Relaxed structures: Ga5Al3N5As3

In Ga5Al3N5As3, every Al atom was replaced by In or Sb. Each began in the structure of Ga5Al3N5As3, and the atoms and the lattice relaxed within its symmetry.

Ga5Al3N5As3 (Pm), relaxed in PBEsol (VASP):
{"group": "Pm", "cell": {"a": 7.379, "b": 3.324, "c": 9.852, "beta": 91.41}, "sites": [["Al", "1a", 0.6802, 0, 0.9587], ["Al", "1b", 0.4312, 0.5, 0.7658], ["Al", "1b", 0.5655, 0.5, 0.2368], ["As", "1a", 0.3617, 0, 0.5846], ["As", "1a", 0.5865, 0, 0.419], ["As", "1b", 0.86, 0.5, 0.7097], ["Ga", "1a", 0.1324, 0, 0.3882], ["Ga", "1a", 0.3357, 0, 0.0582], ["Ga", "1a", 0.8726, 0, 0.5295], ["Ga", "1b", 0.1254, 0.5, 0.8581], ["Ga", "1b", 0.9045, 0.5, 0.1709], ["N", "1a", 0.0865, 0, 0.9672], ["N", "1a", 0.9201, 0, 0.0518], ["N", "1b", 0.159, 0.5, 0.273], ["N", "1b", 0.3154, 0.5, 0.1777], ["N", "1b", 0.6634, 0.5, 0.8509]]}

Ga5Sb3N5As3 (Pm), unstable to distortion according to a learned potential, relaxed in r2SCAN (VASP):
{"group": "Pm", "cell": {"a": 8.614, "b": 3.266, "c": 10.493, "beta": 107.3}, "sites": [["As", "1a", 0.1314, 0, 0.411], ["As", "1a", 0.4989, 0, 0.4586], ["As", "1b", 0.9162, 0.5, 0.3321], ["Ga", "1a", 0.0833, 0, 0.6301], ["Ga", "1a", 0.3252, 0, 0.9649], ["Ga", "1a", 0.7809, 0, 0.586], ["Ga", "1b", 0.1495, 0.5, 0.1332], ["Ga", "1b", 0.917, 0.5, 0.7971], ["N", "1a", 0.1174, 0, 0.0164], ["N", "1a", 0.9529, 0, 0.9197], ["N", "1b", 0.1367, 0.5, 0.7457], ["N", "1b", 0.301, 0.5, 0.848], ["N", "1b", 0.9271, 0.5, 0.1495], ["Sb", "1a", 0.7741, 0, 0.0315], ["Sb", "1b", 0.4758, 0.5, 0.2193], ["Sb", "1b", 0.5127, 0.5, 0.7568]]}

Ga5Sb3N5As3 (Pm), held on the lattice of Ga5Al3N5As3, relaxed in PBEsol (VASP):
{"group": "Pm", "cell": {"a": 7.378, "b": 3.323, "c": 9.855, "beta": 91.38}, "sites": [["As", "1a", 0.1117, 0, 0.6382], ["As", "1a", 0.532, 0, 0.5549], ["As", "1b", 0.8206, 0.5, 0.594], ["Ga", "1a", 0.2532, 0, 0.3838], ["Ga", "1a", 0.3302, 0, 0.0258], ["Ga", "1a", 0.8956, 0, 0.4058], ["Ga", "1b", 0.0131, 0.5, 0.8482], ["Ga", "1b", 0.9739, 0.5, 0.1963], ["N", "1a", 0.0794, 0, 0.9609], ["N", "1a", 0.9683, 0, 0.079], ["N", "1b", 0.2266, 0.5, 0.2605], ["N", "1b", 0.3439, 0.5, 0.1439], ["N", "1b", 0.7557, 0.5, 0.8835], ["Sb", "1a", 0.6885, 0, 0.0017], ["Sb", "1b", 0.3947, 0.5, 0.756], ["Sb", "1b", 0.6125, 0.5, 0.2676]]}
